Crystal record: MgPrZn (P-62m)

This crystal was modelled from MgLaZn (P-62m) by replacing La by Pr.

Method
Our DFT code relaxed the cell in PBEsol, with our DFT code's soft PAW datasets, plane waves to 420 eV, Gaussian smearing of 0.1 eV. That geometry also served for r2SCAN+SOC (VASP).

Computing times, on virtual CPUs of a shared AMD EPYC server
Method | k-points | One run
PBEsol (our DFT code) | 5×5×7 | 2.2 min on 2 CPUs
r2SCAN+SOC (VASP) | 5×5×7 | not given
One run is the wall time to compute the 9-atom cell from scratch, at fixed geometry with those k-points, plus any analysis of its bands, orbitals and charges, which differs between methods.

PBEsol: Without U the 4f levels lie too near the Fermi level. r2SCAN+SOC: Without U the 4f levels lie too near the Fermi level; the spins' axis needn't be the easy one; such a functional's orbital moments tend to be too small, by 30 to 50% in metallic Fe and Co and several times over in CoO; the orbital moments and any gap depend on which of an open shell's states the run finds, which needn't be the lowest. The spins were started parallel, and another order may lie lower.

Structure
The crystal is hexagonal (P-62m). Its primitive cell in JSON:
{"lattice_angstrom": [[7.2656, 0.0, 0.0], [-3.6328, 6.2922, 0.0], [0.0, 0.0, 4.5145]], "species": ["Mg", "Mg", "Mg", "Zn", "Zn", "Zn", "Pr", "Pr", "Pr"], "fractional": [[0.0, 0.2398, 0.5], [0.2398, 0.0, 0.5], [0.7602, 0.7602, 0.5], [0.0, 0.0, 0.0], [0.6667, 0.3333, 0.5], [0.3333, 0.6667, 0.5], [0.0, 0.5753, 0.0], [0.5753, 0.0, 0.0], [0.4247, 0.4247, 0.0]]}

Stability
At 0 K, the machine-learned potential PET-OMat-S finds no imaginary vibration in a supercell of 72 atoms.

Properties
Property | Method and value
Formation energy (eV/atom) | PBEsol gives −0.138
Spin moment per atom (μB) | PBEsol gives 0.84, r2SCAN+SOC gives 0.92
Volume per atom (Å³) | PBEsol gives 22.93

It has no band gap in PBEsol, and the states at the Fermi level are mainly Pr f. The machine-learned potential PET-OMat-S disagrees on the volume per atom, giving 24.84 Å³. r2SCAN in our DFT code has no result, as it didn't converge within the allowed steps.